PdCu7 (Pmmm)

The starting structure is that of Cu (Fm-3m), with 1/8 of the Cu replaced by Pd in one ordered arrangement.

VASP relaxed the cell in LDA, with PBE PAW potentials (Cu, Pd), a 500 eV cutoff, Gaussian smearing of 0.1 eV. A copy was also relaxed with the machine-learned potential MACE-MPA-0.

Computing times, on virtual CPUs of a shared server
Method | k-points | Work | Runs | Total CPU time
LDA (VASP) | 5×5×5 to 13×7×5 | 4 cells of 8 to 32 atoms, relaxed, some with phonons | 45 | 13 h
TPSS (VASP) | 13×7×5 | 2 cells of 8 atoms, fixed geometry | 6 | 62 min
MACE-MPA-0 | n/a | 4 cells of 8 to 32 atoms, relaxed, some with phonons and elastic constants | 53 | 0.8 min
This crystal was computed as one of a series. A total includes any relaxation, mostly from another method's geometry, and further runs for band edges, spin states, other properties or references, whose cells and meshes can differ.

The density of states is a broadened average over interpolated bands, and can be 20% or more from the value at the Fermi level itself. The k-mesh alone can make changes of about 3% in the density of states, so its trend here is hardly resolved.

The crystal is orthorhombic (Pmmm). Its primitive cell in JSON:
{"lattice_angstrom": [[2.5942, 0.0, 0.0], [0.0, 5.1089, 0.0], [0.0, 0.0, 6.8945]], "species": ["Cu", "Cu", "Cu", "Cu", "Cu", "Cu", "Cu", "Pd"], "fractional": [[0.0, 0.0, 0.0], [0.0, 0.5, 0.0], [0.5, 0.7555, 0.7577], [0.5, 0.2445, 0.7577], [0.0, 0.0, 0.5], [0.5, 0.2445, 0.2423], [0.5, 0.7555, 0.2423], [0.0, 0.5, 0.5]]}

Formation energy (eV/atom): LDA gives −0.032, MACE-MPA-0 gives −0.038
Bulk modulus (GPa): MACE-MPA-0 gives 137
Density of states within 0.4 eV of E_F (states/eV per atom): LDA gives 0.30

At 0 K, LDA finds no imaginary vibration at the zone centre.